Relaxed structures: Sc2Hf2Co3

In Sc2Hf2Co3, one Sc atom in 8 was replaced by Zr or Nb. All runs used one cell of 28 atoms, in which the atoms and the lattice relaxed.

Sc2Hf2Co3 (R-3m), relaxed in r2SCAN+SOC:
{"group": "R-3m", "cell": {"a": 4.403, "c": 21.031}, "sites": [["Co", "3a", 0, 0, 0], ["Co", "6c", 0, 0, 0.2493], ["Hf", "6c", 0, 0, 0.1258], ["Sc", "6c", 0, 0, 0.3769]]}

Zr substituting for Sc in Sc2Hf2Co3 (R-3m), 1 in 8, relaxed in r2SCAN:
{"group": "R3m", "cell": {"a": 8.812, "c": 21.116}, "sites": [["Co", "3a", 0, 0, 0.2493], ["Co", "3a", 0, 0, 0.7497], ["Co", "3a", 0, 0, 0.9994], ["Co", "9b", 0.0027, 0.5013, 0.2497], ["Co", "9b", 0.1668, 0.3337, 0.0839], ["Co", "9b", 0.1683, 0.3366, 0.3333], ["Hf", "3a", 0, 0, 0.1251], ["Hf", "3a", 0, 0, 0.8736], ["Hf", "9b", 0.0024, 0.5012, 0.1262], ["Hf", "9b", 0.0048, 0.5024, 0.8735], ["Sc", "3a", 0, 0, 0.3761], ["Sc", "9b", 0.001, 0.5005, 0.6236], ["Sc", "9b", 0.1671, 0.3342, 0.7113], ["Zr", "3a", 0, 0, 0.6224]]}

Zr substituting for Sc in Sc2Hf2Co3 (R-3m), 1 in 8, relaxed in PBEsol:
{"group": "R3m", "cell": {"a": 8.746, "c": 20.941}, "sites": [["Co", "3a", 0, 0, 0.2494], ["Co", "3a", 0, 0, 0.7496], ["Co", "3a", 0, 0, 0.9994], ["Co", "9b", 0.0026, 0.5013, 0.2496], ["Co", "9b", 0.1669, 0.3339, 0.0839], ["Co", "9b", 0.1682, 0.3365, 0.3334], ["Hf", "3a", 0, 0, 0.1251], ["Hf", "3a", 0, 0, 0.8738], ["Hf", "9b", 0.0022, 0.5011, 0.1259], ["Hf", "9b", 0.0041, 0.5021, 0.8737], ["Sc", "3a", 0, 0, 0.376], ["Sc", "9b", 0.0009, 0.5005, 0.6237], ["Sc", "9b", 0.1673, 0.3345, 0.7111], ["Zr", "3a", 0, 0, 0.6227]]}

Zr substituting for Sc in Sc2Hf2Co3 (R-3m), 1 in 8, relaxed in r2SCAN+SOC:
{"group": "R3m", "cell": {"a": 8.812, "c": 21.092}, "sites": [["Co", "3a", 0, 0, 0.2492], ["Co", "3a", 0, 0, 0.7497], ["Co", "3a", 0, 0, 0.9993], ["Co", "9b", 0.0027, 0.5014, 0.2497], ["Co", "9b", 0.1668, 0.3337, 0.084], ["Co", "9b", 0.1683, 0.3367, 0.3333], ["Hf", "3a", 0, 0, 0.125], ["Hf", "3a", 0, 0, 0.8734], ["Hf", "9b", 0.0027, 0.5014, 0.1262], ["Hf", "9b", 0.005, 0.5025, 0.8735], ["Sc", "3a", 0, 0, 0.376], ["Sc", "9b", 0.0013, 0.5006, 0.6235], ["Sc", "9b", 0.167, 0.334, 0.7114], ["Zr", "3a", 0, 0, 0.6223]]}

Nb substituting for Sc in Sc2Hf2Co3 (R-3m), 1 in 8, relaxed in r2SCAN:
{"group": "R3m", "cell": {"a": 8.771, "c": 21.132}, "sites": [["Co", "3a", 0, 0, 0.2471], ["Co", "3a", 0, 0, 0.499], ["Co", "3a", 0, 0, 0.7495], ["Co", "9b", 0.01, 0.505, 0.7507], ["Co", "9b", 0.1672, 0.3345, 0.5838], ["Co", "9b", 0.1719, 0.3438, 0.8329], ["Hf", "3a", 0, 0, 0.3738], ["Hf", "3a", 0, 0, 0.6267], ["Hf", "9b", 0.0011, 0.5006, 0.6258], ["Hf", "9b", 0.1672, 0.3343, 0.707], ["Nb", "3a", 0, 0, 0.1247], ["Sc", "3a", 0, 0, 0.876], ["Sc", "9b", 0.0002, 0.5001, 0.1231], ["Sc", "9b", 0.1677, 0.3354, 0.2112]]}

Nb substituting for Sc in Sc2Hf2Co3 (R-3m), 1 in 8, relaxed in PBEsol:
{"group": "R3m", "cell": {"a": 8.707, "c": 20.954}, "sites": [["Co", "3a", 0, 0, 0.2471], ["Co", "3a", 0, 0, 0.4991], ["Co", "3a", 0, 0, 0.7497], ["Co", "9b", 0.0095, 0.5048, 0.7505], ["Co", "9b", 0.1673, 0.3345, 0.5837], ["Co", "9b", 0.1716, 0.3432, 0.833], ["Hf", "3a", 0, 0, 0.374], ["Hf", "3a", 0, 0, 0.6266], ["Hf", "9b", 0.0004, 0.5002, 0.6256], ["Hf", "9b", 0.1676, 0.3352, 0.7073], ["Nb", "3a", 0, 0, 0.125], ["Sc", "3a", 0, 0, 0.8761], ["Sc", "9b", 0.0001, 0.5, 0.1231], ["Sc", "9b", 0.1678, 0.3356, 0.2109]]}

Nb substituting for Sc in Sc2Hf2Co3 (R-3m), 1 in 8, relaxed in r2SCAN+SOC:
{"group": "R3m", "cell": {"a": 8.77, "c": 21.118}, "sites": [["Co", "3a", 0, 0, 0.2472], ["Co", "3a", 0, 0, 0.4989], ["Co", "3a", 0, 0, 0.7494], ["Co", "9b", 0.0102, 0.5051, 0.7506], ["Co", "9b", 0.1672, 0.3344, 0.5838], ["Co", "9b", 0.172, 0.3439, 0.8329], ["Hf", "3a", 0, 0, 0.3737], ["Hf", "3a", 0, 0, 0.6267], ["Hf", "9b", 0.0013, 0.5006, 0.6258], ["Hf", "9b", 0.1671, 0.3342, 0.707], ["Nb", "3a", 0, 0, 0.1246], ["Sc", "3a", 0, 0, 0.876], ["Sc", "9b", 0.0002, 0.5001, 0.123], ["Sc", "9b", 0.1677, 0.3353, 0.2113]]}
